Crystal record: HfNb3O8 (Cmmm)

The starting structure is that of NbO2 (P4_2/mnm), with 1/4 of the Nb replaced by Hf in one ordered arrangement.

Method
Structure relaxed by PBEsol in the program VASP. Relaxed separately: the machine-learned potential MACE-MPA-0.

Computing times, on virtual CPUs of a shared server
Method | k-points | One run
PBEsol (VASP) | 7×7×6 | 3.7 min on 2 CPUs
MACE-MPA-0 | n/a | under 1 s on 1 CPU
One run is the wall time to compute the 12-atom cell from scratch, at fixed geometry with those k-points, plus any analysis of its bands, orbitals and charges, which differs between methods.

A machine-learned potential finds that this structure, once disturbed, distorts and gains at least 8 meV per atom. The density of states is a broadened average over interpolated bands, and can be 20% or more from the value at the Fermi level itself.

Structure
data_HfNb3O8
_symmetry_space_group_name_H-M 'Cmmm'
_symmetry_Int_Tables_number 65
_cell_length_a 6.825
_cell_length_b 6.901
_cell_length_c 6.047
_cell_angle_alpha 90
_cell_angle_beta 90
_cell_angle_gamma 90
loop_
_atom_site_label
_atom_site_fract_x
_atom_site_fract_y
_atom_site_fract_z
O1 0 0.2928 0
O2 0.2032 0 0.2429
O3 0 0.3007 0.5
Nb1 0 0.5 0.2447
Nb2 0 0 0
Hf1 0 0 0.5

Stability
At 0 K, MACE-MPA-0 finds it unstable, with imaginary vibration in a supercell of 48 atoms (down to 52i cm⁻¹).

Properties
Formation energy (eV/atom): PBEsol gives −2.842, MACE-MPA-0 gives −2.838
Volume per atom (Å³): PBEsol gives 11.87, MACE-MPA-0 gives 12.41
Bulk modulus (GPa): MACE-MPA-0 gives 225
Density of states within 0.4 eV of E_F (states/eV per atom): PBEsol gives 0.55

It has no band gap in PBEsol, and the states at the Fermi level are mainly Nb d.